Relaxed structures: Sc2InAlGaN5

Biaxial strain was applied to Sc2InAlGaN5 in the (001) plane. Positive strain is tensile. Indices refer to the conventional cell of the ordered crystal (Cm). The atoms and the rest of the lattice relaxed, so that the only stress is the imposed one.

Sc2InAlGaN5 (Cm), -1.5% biaxial strain in the (001) plane, relaxed in PBE:
{"group": "Cm", "cell": {"a": 10.125, "b": 3.066, "c": 7.768, "beta": 116.13}, "sites": [["Al", "2a", 0.3034, 0.5, 0.2048], ["Ga", "2a", 0.219, 0, 0.835], ["In", "2a", 0.4042, 0, 0.6005], ["N", "2a", 0.1097, 0.5, 0.9042], ["N", "2a", 0.1978, 0, 0.2801], ["N", "2a", 0.2876, 0.5, 0.7074], ["N", "2a", 0.3931, 0, 0.1022], ["N", "2a", 0.4802, 0.5, 0.4602], ["Sc", "2a", 0.0041, 0, 0.0052], ["Sc", "2a", 0.1009, 0.5, 0.4004]]}

Sc2InAlGaN5 (Cm), +1.5% biaxial strain in the (001) plane, relaxed in PBE:
{"group": "Cm", "cell": {"a": 10.434, "b": 3.159, "c": 7.708, "beta": 118.34}, "sites": [["Al", "2a", 0.1999, 0, 0.8004], ["Ga", "2a", 0.2828, 0.5, 0.1696], ["In", "2a", 0.0987, 0.5, 0.4045], ["N", "2a", 0.0168, 0, 0.5343], ["N", "2a", 0.1053, 0.5, 0.8981], ["N", "2a", 0.21, 0, 0.2913], ["N", "2a", 0.3012, 0.5, 0.7157], ["N", "2a", 0.3862, 0, 0.0904], ["Sc", "2a", 0.4018, 0, 0.5984], ["Sc", "2a", 0.4972, 0.5, 0.9972]]}

Sc2InAlGaN5 (Cm), +3% biaxial strain in the (001) plane, relaxed in PBE:
{"group": "Cm", "cell": {"a": 10.588, "b": 3.206, "c": 7.703, "beta": 119.5}, "sites": [["Al", "2a", 0.2991, 0.5, 0.1979], ["Ga", "2a", 0.2162, 0, 0.8278], ["In", "2a", 0.4011, 0, 0.5946], ["N", "2a", 0.1146, 0.5, 0.9107], ["N", "2a", 0.1991, 0, 0.2857], ["N", "2a", 0.2906, 0.5, 0.7088], ["N", "2a", 0.3951, 0, 0.1015], ["N", "2a", 0.4846, 0.5, 0.4683], ["Sc", "2a", 0.0024, 0, 0.0022], ["Sc", "2a", 0.0972, 0.5, 0.4025]]}

Sc2InAlGaN5 (Cm), +3% biaxial strain in the (001) plane, other dimensions held, relaxed in PBE:
{"group": "Cm", "cell": {"a": 10.588, "b": 3.206, "c": 7.778, "beta": 117.95}, "sites": [["Al", "2a", 0.2001, 0, 0.7998], ["Ga", "2a", 0.2788, 0.5, 0.1643], ["In", "2a", 0.1, 0.5, 0.4065], ["N", "2a", 0.0208, 0, 0.5392], ["N", "2a", 0.1043, 0.5, 0.8986], ["N", "2a", 0.2102, 0, 0.2921], ["N", "2a", 0.3029, 0.5, 0.716], ["N", "2a", 0.3847, 0, 0.089], ["Sc", "2a", 0.4032, 0, 0.5983], ["Sc", "2a", 0.495, 0.5, 0.9962]]}
